Relaxed structures: InGaBi2

The outermost plane of Bi on both faces of a (001) film of InGaBi2 was replaced by P, As or Sb. The film has 12 atoms in its cell. They relaxed, at the in-plane lattice that an earlier step gave it.

A (001) film of InGaBi2, about 15 Å thick, relaxed in PBE (Quantum ESPRESSO):
12
Lattice="4.8574 0 0 0 4.8574 0 0 0 26.7386" pbc="T T F"
Bi 0 2.429 6.619
In 0 0 8.384
Ga 2.429 2.429 8.395
Bi 2.429 0 10.315
Bi 0 2.429 11.479
Ga 0 0 13.369
In 2.429 2.429 13.369
Bi 2.429 0 15.26
Bi 0 2.429 16.424
Ga 2.429 2.429 18.343
In 0 0 18.355
Bi 2.429 0 20.12

A (001) film of InGaBi2, about 15 Å thick, with P for the outermost Bi, relaxed in PBE (Quantum ESPRESSO):
12
Lattice="4.8574 0 0 0 4.8574 0 0 0 26.4616" pbc="T T F"
P 0 2.429 7.065
In 0 0 8.207
Ga 2.429 2.429 8.203
Bi 2.429 0 10.147
Bi 0 2.429 11.299
Ga 0 0 13.231
In 2.429 2.429 13.231
Bi 2.429 0 15.163
Bi 0 2.429 16.315
In 0 0 18.254
Ga 2.429 2.429 18.259
P 2.429 0 19.396

A (001) film of InGaBi2, about 15 Å thick, with As for the outermost Bi, relaxed in PBE (Quantum ESPRESSO):
12
Lattice="4.8574 0 0 0 4.8574 0 0 0 26.4616" pbc="T T F"
As 0 2.429 6.892
In 0 0 8.227
Ga 2.429 2.429 8.218
Bi 2.429 0 10.159
Bi 0 2.429 11.32
Ga 0 0 13.231
In 2.429 2.429 13.231
Bi 2.429 0 15.142
Bi 0 2.429 16.303
In 0 0 18.235
Ga 2.429 2.429 18.243
As 2.429 0 19.569

A (001) film of InGaBi2, about 15 Å thick, with Sb for the outermost Bi, relaxed in PBE (Quantum ESPRESSO):
12
Lattice="4.8574 0 0 0 4.8574 0 0 0 26.4616" pbc="T T F"
Sb 0 2.429 6.618
In 0 0 8.241
Ga 2.429 2.429 8.234
Bi 2.429 0 10.161
Bi 0 2.429 11.336
Ga 0 0 13.231
In 2.429 2.429 13.231
Bi 2.429 0 15.126
Bi 0 2.429 16.3
In 0 0 18.221
Ga 2.429 2.429 18.228
Sb 2.429 0 19.844
